Crystal record: LaTiNiAs2 (I-4m2)

LaTiNiAs2 was built from SrTiNiAs2 (I-4m2) by replacing Sr by La.

Method
Structure relaxed by r2SCAN in our DFT code. Relaxed separately: PBEsol (our DFT code).

Computing times, on virtual CPUs of a shared AMD EPYC server
Method | k-points | One run
r2SCAN (our DFT code) | 9×9×9 | 58 s on 1 CPU
PBEsol (our DFT code) | 9×9×9 | 30 s on 1 CPU
SCAN (VASP) | 9×9×9 | not given
r2SCAN-L (VASP) | 9×9×9 | not given
PBEsol+DMFT (w2dynamics) | 10×10×10 | not given
One run is the wall time to compute the 5-atom cell from scratch, at fixed geometry with those k-points, plus any analysis of its bands, orbitals and charges, which differs between methods. DMFT's k-points and times are for primitive cells, which can have fewer atoms, and one run covers its bands and all the iterations of its loop.

The properties listed below are for a state with no moment on Ni. The plasma energy is the unscreened one, from the bands' slopes on the Fermi surface, which was sampled on a fine grid of its own, and not on the k-mesh. It is not the plasmon's energy, which is shifted by transitions between bands. Among metals that have been measured, Drude fits to optical data mostly come within 10% of such values for simple and noble metals. They are up to about 40% lower for transition metals and their compounds, and lower still for strongly correlated ones. The mean over directions is a root mean square. The product ρλ of resistivity and mean free path follows from the Fermi surface alone, which was sampled on a fine grid of its own, and not on the k-mesh. It assumes one mean free path λ for all electrons, and gives neither ρ nor λ by itself. The smaller it is, the less resistivity a thin film's or wire's surfaces add. As a guide to real films it is rough: among metals that have been measured, fits to resistivity against thickness match it for some, and are larger for most, at times tenfold. The mean over directions is a harmonic one.

Structure
{"space_group": "I-4m2 (No. 119)", "abc_angstrom": [3.921, 3.921, 12.696], "angles": [90, 90, 90], "sites": [["Ti", "2c", 0, 0.5, 0.25], ["Ni", "2d", 0.5, 0, 0.25], ["As", "4e", 0, 0, 0.3682], ["La", "2a", 0, 0, 0]]}

Properties
Property | r2SCAN | PBEsol
Formation energy (eV/atom) | −1.050 | −0.971
Volume per atom (Å³) | 19.52 | 18.73
Drude plasma energy (mean over directions), in eV | n/a | 2.54
Resistivity times mean free path, ρλ (mean over directions), in 10⁻¹⁶ Ω m² | n/a | 17.2

It has no band gap in r2SCAN, and the states at the Fermi level are mainly Ti d and La d. The hybrid HSE06 in the program VASP has no result, as it failed a test of convergence. Dynamical mean-field theory (PBEsol+DMFT in w2dynamics; U = 8.5 eV and J = 0.93 eV on Ni d; U = 3.7 eV and J = 0.57 eV on Ti d; a static U of 2 eV on As p; no 4f states) describes the paramagnet at 600 K. Such results depend on U and J, and some true Mott insulators stay metals. The paramagnet is a Fermi liquid. It has a mass enhancement of 1.2 and no large unscreened d moment.

Stability
At 0 K, PBEsol finds an imaginary vibration in a supercell of 320 atoms, which may only come from too few k-points.